Relaxed structures: WMoS4

In a sheet of WMoS4, every Mo atom was replaced by Nb, Hf or Re. Each began in the structure of WMoS4, and the atoms and the in-plane lattice relaxed within its symmetry.

A sheet of WHfS4, relaxed in PBEsol (Quantum ESPRESSO):
6
Lattice="3.2804 0 0 0 5.8177 0 0 0 16.1819" pbc="T T F"
S 0 0.564 6.508
S 1.64 3.306 6.559
W 0 2.415 8.091
Hf 1.64 5.365 8.091
S 1.64 3.306 9.623
S 0 0.564 9.674

A sheet of WHfS4, held on the lattice of WMoS4, relaxed in PBEsol (Quantum ESPRESSO):
6
Lattice="3.1441 0 0 0 5.4463 0 0 0 16.1396" pbc="T T F"
S 0 0.498 6.401
S 1.572 3.113 6.498
W 0 2.245 8.07
Hf 1.572 5.063 8.07
S 1.572 3.113 9.642
S 0 0.498 9.739
